Ta2W2Cu (I4/mmm)

This crystal was modelled from Ta2W2Ru (I4/mmm) by replacing Ru by Cu.

Our DFT code relaxed the cell in r2SCAN, with our DFT code's soft PAW datasets, plane waves to 500 eV, Gaussian smearing of 0.1 eV. A copy was also relaxed with the hybrid HSE06 (our DFT code).

Computing times, on virtual CPUs of a shared AMD EPYC server
Method | k-points | One run
r2SCAN (our DFT code) | 11×11×11 | 59 s on 1 CPU
LAK (VASP) | 11×11×11 | not given
HSE06 (our DFT code) | 9×9×9 | 29 s on 8 CPUs
One run is the wall time to compute the 5-atom cell from scratch, at fixed geometry with those k-points, plus any analysis of its bands, orbitals and charges, which differs between methods.

The plasma energy is the unscreened one, from the bands' slopes on the Fermi surface, which was sampled on a fine grid of its own, and not on the k-mesh. It is not the plasmon's energy, which is shifted by transitions between bands. Among metals that have been measured, Drude fits to optical data mostly come within 10% of such values for simple and noble metals. They are up to about 40% lower for transition metals and their compounds, and lower still for strongly correlated ones. The mean over directions is a root mean square. Spin-orbit coupling can matter with Ta and W: in tests on metals with 5d elements, it lowered the plasma energy by 5% typically and 17% at most. The resistivity is only the part that phonons cause in a perfect, ordered crystal, by the Boltzmann equation with harmonic phonons and no thermal expansion. In tests, half of 74 compounds measured 1.1 to 2 times r2SCAN's value, or 1.2 to 2.1 times PBEsol's, in part from their defects. A quarter measured more, carbides often several times as much, and a few about a third less than was computed. Spin-orbit coupling is left out, and can matter with Ta or W: in tests with Ta, W, Re, Ir and Pt, leaving it out put the resistivity 4 to 36% low. The mean over directions is the inverse of the mean conductivity, and is near a polycrystal's value. HSE06 tends to make a metal's bands too wide and its moments too large, so a GGA is often nearer to measurement.

The crystal is tetragonal, I4/mmm (No. 139), with a = 3.205 Å, c = 15.507 Å. Its sites are Cu 2a (0, 0, 0); Ta 4e (0, 0, 0.4049); W 4e (0, 0, 0.2006).

At 0 K, r2SCAN finds no imaginary vibration in a supercell of 320 atoms. In r2SCAN it is unstable against its elements.

Formation energy (eV/atom): r2SCAN gives 0.064, HSE06 gives 0.078
Volume per atom (Å³): r2SCAN gives 15.93, HSE06 gives 15.99
Resistivity from phonons at 300 K (mean over directions), in μΩ cm: r2SCAN gives 36.4
Drude plasma energy (mean over directions), in eV: r2SCAN gives 4.15

It has no band gap in r2SCAN, and the states at the Fermi level are mainly Ta d and W d. It has none in HSE06 either. VdW-DF2 in the program VASP disagrees on the volume per atom, giving 17.18 Å³.